Computed properties of Ca3Zn3BiSb2H3 (R3)

This crystal was modelled from CaZnSbH (P3m1) by replacing 33.3% of the Sb by Bi in an ordered pattern.

Structure relaxed by r2SCAN in our DFT code. Also run on that structure: the hybrid HSE06 (our DFT code) and PBEsol+U (VASP; U = 7.5 eV on Zn d). Relaxed separately: PBEsol (our DFT code).

Computing times, on virtual CPUs of a shared AMD EPYC server
Method | k-points | One run
r2SCAN (our DFT code) | 4×4×4 | 56 s on 1 CPU
PBEsol (our DFT code) | 4×4×4 | 32 s on 1 CPU
PBEsol+U (VASP) | 4×4×4 | not given
LAK (VASP) | 4×4×4 | not given
MS0 (VASP) | 4×4×4 | not given
HSE06 (our DFT code) | 2×2×2 | 42 s on 1 CPU
DSH (VASP) | 2×2×2 | not given
One run is the wall time to compute the 12-atom cell from scratch, at fixed geometry with those k-points, plus any analysis of its bands, orbitals and charges, which differs between methods. One run of DSH (VASP) leaves out the run for its permittivity.

Spin-orbit coupling is left out of the properties listed below, though the crystal holds Bi and Sb.

{"space_group": "R3 (No. 146, hexagonal axes)", "abc_angstrom": [7.554, 7.554, 14.559], "angles": [90, 90, 120], "sites": [["H", "9b", 0.334, 0.3304, 0.0156], ["Ca", "9b", 0.0068, 0.3351, 0.0001], ["Zn", "9b", 0.3348, 0.3277, 0.1302], ["Bi", "3a", 0, 0, 0.5199], ["Sb", "3a", 0, 0, 0.852], ["Sb", "3a", 0, 0, 0.1839]]}

Ca has 3 H at 2.50 to 2.55 Å.

At 0 K, r2SCAN finds no imaginary vibration at the zone centre.

Property | Method and value
Band gap (eV) | r2SCAN gives 1.22, HSE06 gives 1.41, PBEsol gives 0.84, PBEsol+U gives 0.88
Formation energy (eV/atom) | r2SCAN gives −0.605, PBEsol gives −0.523
Volume per atom (Å³) | r2SCAN gives 19.98, PBEsol gives 19.27
Mean static permittivity | r2SCAN gives 22.2, PBEsol gives 23.4
Bulk modulus (GPa) | PBEsol gives 49
Harmonic-mean electron mass (m_e) | r2SCAN gives 0.240, PBEsol gives 0.227, PBEsol+U gives 0.226

In r2SCAN the gap is indirect; the valence edge is mainly Sb p and Bi p.